Relaxed structures: Cd3HgSeTe3

In Cd3HgSeTe3, one Te atom in 12 (next to 4 Cd) was replaced by P, As or Sb. All runs used one cell of 32 atoms, in which the atoms and the lattice relaxed.

Cd3HgSeTe3 (P3m1), relaxed in BEEF-vdW (VASP):
{"group": "P3m1", "cell": {"a": 4.657, "c": 15.274}, "sites": [["Cd", "1a", 0, 0, 0.2391], ["Cd", "1c", "2/3", "1/3", 0.0122], ["Cd", "1c", "2/3", "1/3", 0.4954], ["Hg", "1a", 0, 0, 0.7523], ["Se", "1a", 0, 0, 0.0613], ["Te", "1a", 0, 0, 0.5621], ["Te", "1c", "2/3", "1/3", 0.306], ["Te", "1c", "2/3", "1/3", 0.8217]]}

P substituting for Te (next to 4 Cd) in Cd3HgSeTe3 (P3m1), 1 in 12, relaxed in r2SCAN (VASP):
{"group": "P3m1", "cell": {"a": 9.031, "c": 14.909}, "sites": [["Cd", "1a", 0, 0, 0.5283], ["Cd", "1a", 0, 0, 0.9867], ["Cd", "1c", "2/3", "1/3", 0.7559], ["Cd", "3d", 0.0014, 0.5007, 0.9839], ["Cd", "3d", 0.0022, 0.5011, 0.5068], ["Cd", "3d", 0.1504, 0.3007, 0.7548], ["Hg", "1c", "2/3", "1/3", 0.2482], ["Hg", "3d", 0.1665, 0.3331, 0.2514], ["P", "1a", 0, 0, 0.6958], ["Se", "1c", "2/3", "1/3", 0.9363], ["Se", "3d", 0.166, 0.3319, 0.9354], ["Te", "1a", 0, 0, 0.1784], ["Te", "1c", "2/3", "1/3", 0.4371], ["Te", "3d", 0.0014, 0.5007, 0.1772], ["Te", "3d", 0.0066, 0.5033, 0.6955], ["Te", "3d", 0.1629, 0.3258, 0.4395]]}

P substituting for Te (next to 4 Cd) in Cd3HgSeTe3 (P3m1), 1 in 12, relaxed in PBEsol (VASP):
{"group": "P3m1", "cell": {"a": 8.948, "c": 14.768}, "sites": [["Cd", "1a", 0, 0, 0.5278], ["Cd", "1a", 0, 0, 0.9867], ["Cd", "1c", "2/3", "1/3", 0.7551], ["Cd", "3d", 0.001, 0.5005, 0.9842], ["Cd", "3d", 0.0026, 0.5013, 0.5069], ["Cd", "3d", 0.1506, 0.3012, 0.7548], ["Hg", "1c", "2/3", "1/3", 0.2488], ["Hg", "3d", 0.1665, 0.3331, 0.251], ["P", "1a", 0, 0, 0.6957], ["Se", "1c", "2/3", "1/3", 0.9358], ["Se", "3d", 0.166, 0.3321, 0.9354], ["Te", "1a", 0, 0, 0.1783], ["Te", "1c", "2/3", "1/3", 0.4377], ["Te", "3d", 0.0011, 0.5005, 0.1773], ["Te", "3d", 0.0073, 0.5036, 0.6956], ["Te", "3d", 0.1627, 0.3254, 0.4394]]}

P substituting for Te (next to 4 Cd) in Cd3HgSeTe3 (P3m1), 1 in 12, relaxed in BEEF-vdW (VASP):
{"group": "P3m1", "cell": {"a": 9.205, "c": 15.237}, "sites": [["Cd", "1a", 0, 0, 0.5299], ["Cd", "1a", 0, 0, 0.9874], ["Cd", "1c", "2/3", "1/3", 0.755], ["Cd", "3d", 0.0013, 0.5007, 0.9837], ["Cd", "3d", 0.0026, 0.5013, 0.507], ["Cd", "3d", 0.1501, 0.3002, 0.7545], ["Hg", "1c", "2/3", "1/3", 0.2491], ["Hg", "3d", 0.1667, 0.3335, 0.252], ["P", "1a", 0, 0, 0.6963], ["Se", "1c", "2/3", "1/3", 0.9351], ["Se", "3d", 0.1658, 0.3316, 0.9346], ["Te", "1a", 0, 0, 0.1782], ["Te", "1c", "2/3", "1/3", 0.4379], ["Te", "3d", 0.0012, 0.5006, 0.1765], ["Te", "3d", 0.0066, 0.5033, 0.6951], ["Te", "3d", 0.1627, 0.3253, 0.4403]]}

As substituting for Te (next to 4 Cd) in Cd3HgSeTe3 (P3m1), 1 in 12, relaxed in r2SCAN (VASP):
{"group": "P3m1", "cell": {"a": 9.052, "c": 14.943}, "sites": [["As", "1a", 0, 0, 0.6947], ["Cd", "1a", 0, 0, 0.5221], ["Cd", "1a", 0, 0, 0.9868], ["Cd", "1c", "2/3", "1/3", 0.7565], ["Cd", "3d", 0.0004, 0.5002, 0.9852], ["Cd", "3d", 0.0024, 0.5012, 0.506], ["Cd", "3d", 0.1544, 0.3087, 0.7573], ["Hg", "1c", "2/3", "1/3", 0.2491], ["Hg", "3d", 0.1667, 0.3334, 0.2501], ["Se", "1c", "2/3", "1/3", 0.9363], ["Se", "3d", 0.1664, 0.3328, 0.937], ["Te", "1a", 0, 0, 0.1783], ["Te", "1c", "2/3", "1/3", 0.4376], ["Te", "3d", 0.0004, 0.5002, 0.1776], ["Te", "3d", 0.0053, 0.5026, 0.6948], ["Te", "3d", 0.1639, 0.3279, 0.4381]]}

As substituting for Te (next to 4 Cd) in Cd3HgSeTe3 (P3m1), 1 in 12, relaxed in PBEsol (VASP):
{"group": "P3m1", "cell": {"a": 8.969, "c": 14.806}, "sites": [["As", "1a", 0, 0, 0.6946], ["Cd", "1a", 0, 0, 0.5215], ["Cd", "1a", 0, 0, 0.9868], ["Cd", "1c", "2/3", "1/3", 0.7559], ["Cd", "3d", 0.0001, 0.5001, 0.9855], ["Cd", "3d", 0.0026, 0.5013, 0.5061], ["Cd", "3d", 0.1548, 0.3096, 0.7573], ["Hg", "1c", "2/3", "1/3", 0.2495], ["Hg", "3d", 0.1667, 0.3334, 0.2499], ["Se", "1c", "2/3", "1/3", 0.936], ["Se", "3d", 0.1665, 0.333, 0.9371], ["Te", "1a", 0, 0, 0.1782], ["Te", "1c", "2/3", "1/3", 0.438], ["Te", "3d", 0.0002, 0.5001, 0.1777], ["Te", "3d", 0.0057, 0.5029, 0.6948], ["Te", "3d", 0.1638, 0.3276, 0.4381]]}

As substituting for Te (next to 4 Cd) in Cd3HgSeTe3 (P3m1), 1 in 12, relaxed in BEEF-vdW (VASP):
{"group": "P3m1", "cell": {"a": 9.231, "c": 15.28}, "sites": [["As", "1a", 0, 0, 0.6947], ["Cd", "1a", 0, 0, 0.5224], ["Cd", "1a", 0, 0, 0.9875], ["Cd", "1c", "2/3", "1/3", 0.7558], ["Cd", "3d", 0.0003, 0.5001, 0.9854], ["Cd", "3d", 0.0029, 0.5014, 0.5062], ["Cd", "3d", 0.1546, 0.3092, 0.7572], ["Hg", "1c", "2/3", "1/3", 0.2503], ["Hg", "3d", 0.1669, 0.3339, 0.2504], ["Se", "1c", "2/3", "1/3", 0.9353], ["Se", "3d", 0.1663, 0.3327, 0.9364], ["Te", "1a", 0, 0, 0.178], ["Te", "1c", "2/3", "1/3", 0.4387], ["Te", "3d", 0.0051, 0.5025, 0.6944], ["Te", "3d", 0.1639, 0.3279, 0.4387], ["Te", "3d", 0.5, 0, 0.177]]}

Sb substituting for Te (next to 4 Cd) in Cd3HgSeTe3 (P3m1), 1 in 12, relaxed in r2SCAN (VASP):
{"group": "P3m1", "cell": {"a": 9.091, "c": 15.019}, "sites": [["Cd", "1a", 0, 0, 0.5085], ["Cd", "1a", 0, 0, 0.9882], ["Cd", "1c", "2/3", "1/3", 0.7575], ["Cd", "3d", 0.0034, 0.5017, 0.5046], ["Cd", "3d", 0.1619, 0.3238, 0.7627], ["Cd", "3d", 0.5008, 0.0016, 0.9881], ["Hg", "1c", "2/3", "1/3", 0.2518], ["Hg", "3d", 0.1674, 0.3349, 0.2468], ["Sb", "1a", 0, 0, 0.6912], ["Se", "1c", "2/3", "1/3", 0.9361], ["Se", "3d", 0.1673, 0.3345, 0.9404], ["Te", "1a", 0, 0, 0.1785], ["Te", "1c", "2/3", "1/3", 0.4395], ["Te", "3d", 0.0036, 0.5018, 0.6938], ["Te", "3d", 0.1661, 0.3321, 0.4349], ["Te", "3d", 0.5012, 0.0023, 0.1783]]}

Sb substituting for Te (next to 4 Cd) in Cd3HgSeTe3 (P3m1), 1 in 12, relaxed in PBEsol (VASP):
{"group": "P3m1", "cell": {"a": 9.006, "c": 14.884}, "sites": [["Cd", "1a", 0, 0, 0.508], ["Cd", "1a", 0, 0, 0.988], ["Cd", "1c", "2/3", "1/3", 0.7571], ["Cd", "3d", 0.0031, 0.5016, 0.5049], ["Cd", "3d", 0.162, 0.3241, 0.7627], ["Cd", "3d", 0.5009, 0.0018, 0.9881], ["Hg", "1c", "2/3", "1/3", 0.2516], ["Hg", "3d", 0.1674, 0.3347, 0.2469], ["Sb", "1a", 0, 0, 0.691], ["Se", "1c", "2/3", "1/3", 0.936], ["Se", "3d", 0.1673, 0.3346, 0.9404], ["Te", "1a", 0, 0, 0.1785], ["Te", "1c", "2/3", "1/3", 0.4394], ["Te", "3d", 0.0039, 0.5019, 0.6937], ["Te", "3d", 0.1661, 0.3322, 0.435], ["Te", "3d", 0.5011, 0.0022, 0.1783]]}

Sb substituting for Te (next to 4 Cd) in Cd3HgSeTe3 (P3m1), 1 in 12, relaxed in BEEF-vdW (VASP):
{"group": "P3m1", "cell": {"a": 9.273, "c": 15.367}, "sites": [["Cd", "1a", 0, 0, 0.5085], ["Cd", "1a", 0, 0, 0.989], ["Cd", "1c", "2/3", "1/3", 0.7574], ["Cd", "3d", 0.0038, 0.5019, 0.5048], ["Cd", "3d", 0.1622, 0.3244, 0.7632], ["Cd", "3d", 0.501, 0.002, 0.988], ["Hg", "1c", "2/3", "1/3", 0.2529], ["Hg", "3d", 0.1678, 0.3356, 0.2469], ["Sb", "1a", 0, 0, 0.6908], ["Se", "1c", "2/3", "1/3", 0.9352], ["Se", "3d", 0.1672, 0.3343, 0.9398], ["Te", "1a", 0, 0, 0.1783], ["Te", "1c", "2/3", "1/3", 0.4405], ["Te", "3d", 0.0034, 0.5017, 0.6935], ["Te", "3d", 0.1661, 0.3323, 0.4354], ["Te", "3d", 0.5014, 0.0029, 0.1775]]}
